Relaxed structures: Cs5K3S2Se2

A uniaxial stress strained Cs5K3S2Se2 along [100]. Positive strain is tensile. Indices refer to the conventional cell of the ordered crystal (Cm). The atoms and the rest of the lattice relaxed, so that the only stress is the imposed one.

Cs5K3S2Se2 (Cm), -2.4% uniaxial strain along [100], relaxed in r2SCAN:
{"group": "Cm", "cell": {"a": 18.429, "b": 5.772, "c": 9.924, "beta": 99.77}, "sites": [["Cs", "2a", 0.0637, 0, 0.685], ["Cs", "2a", 0.0655, 0.5, 0.1896], ["Cs", "2a", 0.1927, 0.5, 0.5697], ["Cs", "2a", 0.3017, 0, 0.4313], ["Cs", "2a", 0.3115, 0.5, 0.937], ["K", "2a", 0.1942, 0, 0.0587], ["K", "2a", 0.4323, 0.5, 0.3101], ["K", "2a", 0.4344, 0, 0.8134], ["S", "2a", 0.2534, 0.5, 0.2428], ["S", "2a", 0.2546, 0, 0.7621], ["Se", "2a", 0.0043, 0, 0.0011], ["Se", "2a", 0.4918, 0, 0.4993]]}

Cs5K3S2Se2 (Cm), -2.4% uniaxial strain along [100], relaxed in PBEsol:
{"group": "Cm", "cell": {"a": 18.146, "b": 5.677, "c": 9.77, "beta": 99.77}, "sites": [["Cs", "2a", 0.0639, 0, 0.6852], ["Cs", "2a", 0.0655, 0.5, 0.1895], ["Cs", "2a", 0.1928, 0.5, 0.5692], ["Cs", "2a", 0.3023, 0, 0.4321], ["Cs", "2a", 0.311, 0.5, 0.9368], ["K", "2a", 0.1938, 0, 0.0592], ["K", "2a", 0.4327, 0.5, 0.3103], ["K", "2a", 0.4345, 0, 0.8132], ["S", "2a", 0.2531, 0.5, 0.2436], ["S", "2a", 0.2541, 0, 0.7609], ["Se", "2a", 0.0037, 0, 0.0008], ["Se", "2a", 0.4926, 0, 0.4993]]}

Cs5K3S2Se2 (Cm), -1.2% uniaxial strain along [100], relaxed in r2SCAN:
{"group": "Cm", "cell": {"a": 18.656, "b": 5.74, "c": 9.891, "beta": 99.88}, "sites": [["Cs", "2a", 0.0645, 0, 0.6857], ["Cs", "2a", 0.0664, 0.5, 0.1902], ["Cs", "2a", 0.1917, 0.5, 0.5689], ["Cs", "2a", 0.3029, 0, 0.4324], ["Cs", "2a", 0.3126, 0.5, 0.9374], ["K", "2a", 0.1939, 0, 0.0588], ["K", "2a", 0.4317, 0.5, 0.3097], ["K", "2a", 0.4339, 0, 0.8132], ["S", "2a", 0.253, 0.5, 0.2423], ["S", "2a", 0.2542, 0, 0.7618], ["Se", "2a", 0.0037, 0, 0.0007], ["Se", "2a", 0.4915, 0, 0.4989]]}

Cs5K3S2Se2 (Cm), -1.2% uniaxial strain along [100], relaxed in PBEsol:
{"group": "Cm", "cell": {"a": 18.369, "b": 5.647, "c": 9.738, "beta": 99.89}, "sites": [["Cs", "2a", 0.0647, 0, 0.6859], ["Cs", "2a", 0.0664, 0.5, 0.1901], ["Cs", "2a", 0.1918, 0.5, 0.5684], ["Cs", "2a", 0.3035, 0, 0.4331], ["Cs", "2a", 0.312, 0.5, 0.9372], ["K", "2a", 0.1935, 0, 0.0593], ["K", "2a", 0.4321, 0.5, 0.3099], ["K", "2a", 0.434, 0, 0.8131], ["S", "2a", 0.2528, 0.5, 0.2431], ["S", "2a", 0.2538, 0, 0.7607], ["Se", "2a", 0.0032, 0, 0.0004], ["Se", "2a", 0.4923, 0, 0.4989]]}

Cs5K3S2Se2 (Cm), +1.2% uniaxial strain along [100], relaxed in r2SCAN:
{"group": "Cm", "cell": {"a": 19.109, "b": 5.678, "c": 9.825, "beta": 100.05}, "sites": [["Cs", "2a", 0.1858, 0, 0.0618], ["Cs", "2a", 0.1947, 0.5, 0.5655], ["Cs", "2a", 0.31, 0, 0.4326], ["Cs", "2a", 0.4321, 0, 0.8091], ["Cs", "2a", 0.4343, 0.5, 0.3128], ["K", "2a", 0.0668, 0.5, 0.1871], ["K", "2a", 0.069, 0, 0.691], ["K", "2a", 0.306, 0.5, 0.9408], ["S", "2a", 0.2466, 0.5, 0.2387], ["S", "2a", 0.2479, 0, 0.7586], ["Se", "2a", 0.0091, 0.5, 0.502], ["Se", "2a", 0.4977, 0.5, 0.0002]]}

Cs5K3S2Se2 (Cm), +1.2% uniaxial strain along [100], relaxed in PBEsol:
{"group": "Cm", "cell": {"a": 18.815, "b": 5.588, "c": 9.675, "beta": 100.06}, "sites": [["Cs", "2a", 0.0659, 0, 0.6873], ["Cs", "2a", 0.0679, 0.5, 0.1909], ["Cs", "2a", 0.19, 0.5, 0.5669], ["Cs", "2a", 0.3058, 0, 0.435], ["Cs", "2a", 0.3136, 0.5, 0.938], ["K", "2a", 0.1935, 0, 0.0596], ["K", "2a", 0.4314, 0.5, 0.3092], ["K", "2a", 0.4333, 0, 0.8128], ["S", "2a", 0.2519, 0.5, 0.2423], ["S", "2a", 0.253, 0, 0.7602], ["Se", "2a", 0.0019, 0, 0.9997], ["Se", "2a", 0.4918, 0, 0.4982]]}

Cs5K3S2Se2 (Cm), +2.4% uniaxial strain along [100], relaxed in r2SCAN:
{"group": "Cm", "cell": {"a": 19.336, "b": 5.649, "c": 9.791, "beta": 100.11}, "sites": [["Cs", "2a", 0.0662, 0, 0.688], ["Cs", "2a", 0.0685, 0.5, 0.191], ["Cs", "2a", 0.1892, 0.5, 0.5666], ["Cs", "2a", 0.3064, 0, 0.4356], ["Cs", "2a", 0.3148, 0.5, 0.9385], ["K", "2a", 0.1944, 0, 0.0595], ["K", "2a", 0.4309, 0.5, 0.3087], ["K", "2a", 0.4331, 0, 0.8129], ["S", "2a", 0.2516, 0.5, 0.241], ["S", "2a", 0.2529, 0, 0.7611], ["Se", "2a", 0.0013, 0, 0.9994], ["Se", "2a", 0.4907, 0, 0.4976]]}

Cs5K3S2Se2 (Cm), +2.4% uniaxial strain along [100], relaxed in PBEsol:
{"group": "Cm", "cell": {"a": 19.038, "b": 5.56, "c": 9.642, "beta": 100.11}, "sites": [["Cs", "2a", 0.0663, 0, 0.688], ["Cs", "2a", 0.0685, 0.5, 0.1911], ["Cs", "2a", 0.1893, 0.5, 0.5661], ["Cs", "2a", 0.3068, 0, 0.436], ["Cs", "2a", 0.3142, 0.5, 0.9382], ["K", "2a", 0.1939, 0, 0.0599], ["K", "2a", 0.4313, 0.5, 0.3089], ["K", "2a", 0.4332, 0, 0.8127], ["S", "2a", 0.2514, 0.5, 0.2419], ["S", "2a", 0.2525, 0, 0.7599], ["Se", "2a", 0.0011, 0, 0.9994], ["Se", "2a", 0.4915, 0, 0.4978]]}

Cs5K3S2Se2 (Cm), +2.4% uniaxial strain along [100], other dimensions held, relaxed in r2SCAN:
{"group": "Cm", "cell": {"a": 19.336, "b": 5.709, "c": 9.865, "beta": 100.21}, "sites": [["Cs", "2a", 0.1857, 0, 0.0615], ["Cs", "2a", 0.1939, 0.5, 0.565], ["Cs", "2a", 0.3102, 0, 0.4328], ["Cs", "2a", 0.4319, 0, 0.8096], ["Cs", "2a", 0.4343, 0.5, 0.3123], ["K", "2a", 0.0669, 0.5, 0.1872], ["K", "2a", 0.069, 0, 0.6908], ["K", "2a", 0.3055, 0.5, 0.9409], ["S", "2a", 0.2469, 0.5, 0.2388], ["S", "2a", 0.2481, 0, 0.7585], ["Se", "2a", 0.009, 0.5, 0.5022], ["Se", "2a", 0.4984, 0.5, 0.0005]]}

Cs5K3S2Se2 (Cm), +2.4% uniaxial strain along [100], other dimensions held, relaxed in PBEsol:
{"group": "Cm", "cell": {"a": 19.038, "b": 5.617, "c": 9.714, "beta": 100.21}, "sites": [["Cs", "2a", 0.0658, 0, 0.6878], ["Cs", "2a", 0.068, 0.5, 0.1905], ["Cs", "2a", 0.1899, 0.5, 0.5667], ["Cs", "2a", 0.3065, 0, 0.4354], ["Cs", "2a", 0.3136, 0.5, 0.9383], ["K", "2a", 0.1939, 0, 0.0596], ["K", "2a", 0.4315, 0.5, 0.3094], ["K", "2a", 0.4332, 0, 0.8127], ["S", "2a", 0.2517, 0.5, 0.2423], ["S", "2a", 0.2527, 0, 0.76], ["Se", "2a", 0.0013, 0, 0.9995], ["Se", "2a", 0.4919, 0, 0.498]]}
